Relaxed structures: CeSi2

Films of CeSi2 with (110) faces were cut to different thicknesses. Each has the bulk's composition, and bare surfaces. The in-plane lattice was held at the bulk's, and all atoms relaxed.

The (110) surface of CeSi2 (I41/amd), 5.7 Å film, relaxed in r2SCAN:
12
Lattice="7.6026 -0.0532 0 -2.1827 5.3849 0 0 0 17.286" pbc="T T F"
Si 1.601 2.355 6.526
Si 3.819 2.977 6.526
Ce 3.801 -0.027 6.615
Si 1.135 0.398 7.818
Si 4.285 4.933 7.818
Ce -1.091 2.692 7.88
Ce 2.71 2.666 9.406
Si 4.936 0.372 9.468
Si 0.484 4.96 9.468
Ce 0 0 10.671
Si 5.402 2.328 10.76
Si 0.018 3.004 10.76

The (110) surface of CeSi2 (I41/amd), 5.7 Å film, relaxed in PBEsol:
12
Lattice="7.5906 -0.0109 0 -2.1498 5.3039 0 0 0 17.286" pbc="T T F"
Ce 3.795 -0.005 6.648
Si 1.602 2.359 6.568
Si 3.839 2.934 6.568
Si 1.129 0.408 7.833
Si 4.312 4.885 7.833
Ce -1.075 2.652 7.883
Ce 2.72 2.646 9.403
Si 4.924 0.403 9.453
Si 0.517 4.89 9.453
Ce 0 0 10.638
Si 5.397 2.353 10.718
Si 0.043 2.94 10.718

The (110) surface of CeSi2 (I41/amd), 7.1 Å film, relaxed in r2SCAN:
15
Lattice="7.6026 -0.0532 0 -2.1827 5.3849 0 0 0 18.7147" pbc="T T F"
Si 1.6 2.329 6.45
Si 3.82 3.002 6.45
Ce 3.801 -0.027 6.582
Si 1.121 0.43 7.824
Si 4.299 4.902 7.824
Ce -1.091 2.692 7.93
Si 4.895 0.417 9.357
Ce 2.71 2.666 9.357
Si 0.525 4.915 9.357
Ce 0 0 10.785
Si 5.407 2.167 10.891
Si 0.013 3.165 10.891
Ce 3.801 -0.027 12.132
Si 1.679 2.134 12.265
Si 3.741 3.197 12.265

The (110) surface of CeSi2 (I41/amd), 7.1 Å film, relaxed in PBEsol:
15
Lattice="7.5906 -0.0109 0 -2.1498 5.3039 0 0 0 18.7147" pbc="T T F"
Si 1.598 2.337 6.503
Si 3.843 2.956 6.503
Ce 3.795 -0.005 6.61
Si 1.117 0.433 7.842
Si 4.324 4.86 7.842
Ce -1.075 2.652 7.961
Si 4.885 0.436 9.357
Ce 2.72 2.646 9.357
Si 0.556 4.857 9.357
Ce 0 0 10.754
Si 5.412 2.175 10.872
Si 0.028 3.118 10.872
Ce 3.795 -0.005 12.105
Si 1.699 2.087 12.212
Si 3.742 3.206 12.212

The (110) surface of CeSi2 (I41/amd), 8.6 Å film, relaxed in r2SCAN:
18
Lattice="7.6026 -0.0532 0 -2.1827 5.3849 0 0 0 20.1434" pbc="T T F"
Si 1.604 2.329 6.448
Si 3.816 3.002 6.448
Ce 3.801 -0.027 6.594
Si 1.122 0.419 7.783
Si 4.298 4.912 7.783
Ce -1.091 2.692 7.933
Si 4.908 0.386 9.363
Ce 2.71 2.666 9.38
Si 0.512 4.945 9.363
Ce 0 0 10.763
Si 5.404 2.226 10.781
Si 0.016 3.105 10.781
Ce 3.801 -0.027 12.21
Si 1.588 2.247 12.361
Si 3.832 3.085 12.361
Ce -1.091 2.692 13.549
Si 1.106 0.336 13.695
Si 4.314 4.995 13.695

The (110) surface of CeSi2 (I41/amd), 8.6 Å film, relaxed in PBEsol:
18
Lattice="7.5906 -0.0109 0 -2.1498 5.3039 0 0 0 20.1434" pbc="T T F"
Si 1.604 2.339 6.52
Si 3.837 2.954 6.52
Ce 3.795 -0.005 6.637
Si 1.117 0.421 7.811
Si 4.324 4.872 7.811
Ce -1.075 2.652 7.956
Si 4.897 0.405 9.375
Ce 2.72 2.646 9.401
Si 0.543 4.888 9.375
Ce 0 0 10.743
Si 5.414 2.231 10.769
Si 0.027 3.062 10.769
Ce 3.795 -0.005 12.188
Si 1.603 2.225 12.333
Si 3.837 3.068 12.333
Ce -1.075 2.652 13.506
Si 1.117 0.307 13.624
Si 4.324 4.986 13.624

The (110) surface of CeSi2 (I41/amd), 10.0 Å film, relaxed in r2SCAN:
21
Lattice="7.6026 -0.0532 0 -2.1827 5.3849 0 0 0 21.5721" pbc="T T F"
Si 1.605 2.323 6.434
Si 3.815 3.009 6.434
Ce 3.801 -0.027 6.571
Si 1.116 0.419 7.768
Si 4.304 4.912 7.768
Ce -1.091 2.692 7.943
Si 4.91 0.386 9.329
Si 0.51 4.946 9.329
Ce 2.71 2.666 9.378
Ce 0 0 10.786
Si 5.416 2.195 10.786
Si 0.004 3.136 10.786
Ce 3.801 -0.027 12.195
Si 1.627 2.19 12.243
Si 3.793 3.142 12.243
Ce -1.091 2.692 13.629
Si 1.093 0.476 13.804
Si 4.327 4.855 13.804
Ce 2.71 2.666 15.001
Si 4.833 0.497 15.138
Si 0.586 4.835 15.138

The (110) surface of CeSi2 (I41/amd), 10.0 Å film, relaxed in PBEsol:
21
Lattice="7.5906 -0.0109 0 -2.1498 5.3039 0 0 0 21.5721" pbc="T T F"
Si 1.602 2.334 6.511
Si 3.838 2.959 6.511
Ce 3.795 -0.005 6.623
Si 1.111 0.422 7.804
Si 4.33 4.871 7.804
Ce -1.075 2.652 7.979
Si 4.9 0.405 9.35
Si 0.54 4.888 9.35
Ce 2.72 2.646 9.395
Ce 0 0 10.786
Si 5.427 2.2 10.786
Si 0.014 3.093 10.786
Ce 3.795 -0.005 12.177
Si 1.642 2.171 12.222
Si 3.799 3.122 12.222
Ce -1.075 2.652 13.593
Si 1.091 0.47 13.768
Si 4.349 4.823 13.768
Ce 2.72 2.646 14.949
Si 4.815 0.549 15.061
Si 0.625 4.744 15.061
